Orthorhombic MgHg2Zn2S5 from first principles

This crystal was derived from CdHg2Zn2S5 (Imm2; itself made from ZnS by substitution) by replacing Cd by Mg.

How was it computed?
r2SCAN: meta-GGA DFT (VASP), gave the structure
HSE06@PBE: hybrid DFT (GPAW), at the r2SCAN geometry
PBE: plane-wave DFT (VASP), relaxed for itself

Computing times, on virtual CPUs of a shared server
Method | k-points | One run
r2SCAN (VASP) | 6×6×6 | not given
r2SCAN (GPAW) | 6×6×6 | 15 min on 8 CPUs
PBE (VASP) | 6×6×6 | not given
revTPSS (VASP) | 6×6×6 | not given
HSE06@PBE (GPAW) | 4×4×4 | 23 min on 8 CPUs
One run is the wall time to compute the 10-atom cell from scratch, at fixed geometry with those k-points, plus any analysis of its bands, orbitals and charges, which differs between methods.

Spin-orbit coupling is left out of the properties listed below, though the crystal holds Hg. The formation energy's elemental references include the S8 molecule.

Where are the atoms?
data_MgHg2Zn2S5
_symmetry_space_group_name_H-M 'Imm2'
_symmetry_Int_Tables_number 44
_cell_length_a 3.979
_cell_length_b 20.124
_cell_length_c 5.629
_cell_angle_alpha 90
_cell_angle_beta 90
_cell_angle_gamma 90
loop_
_atom_site_label
_atom_site_fract_x
_atom_site_fract_y
_atom_site_fract_z
S1 0 0.2912 0.2755
S2 0 0.104 0.218
S3 0 0.5 0.2506
Zn1 0 0.2027 0.0038
Mg1 0 0 0.9945
Hg1 0 0.3929 0.0051

Mg has 4 S at 2.42 to 2.44 Å; Zn has 4 S at 2.32 to 2.37 Å; Hg has 4 S at 2.55 to 2.56 Å.

What does the calculation predict?
Property | Method and value
Band gap (eV) | r2SCAN gives 1.45, HSE06@PBE gives 2.02, PBE gives 0.98
Formation energy (eV/atom) | r2SCAN gives −0.787, PBE gives −0.639
Volume per atom (Å³) | r2SCAN gives 22.54, PBE gives 23.24
Harmonic-mean electron mass (m_e) | r2SCAN gives 0.169, PBE gives 0.130
Harmonic-mean hole mass (m_e) | r2SCAN gives 0.38, PBE gives 0.31

In r2SCAN the gap is direct; the valence edge is mainly S p; the conduction edge is mainly S s and Hg s.

What is known of its stability?
At 0 K, the machine-learned potential MACE-MPA-0 finds no imaginary vibration in a supercell of 80 atoms.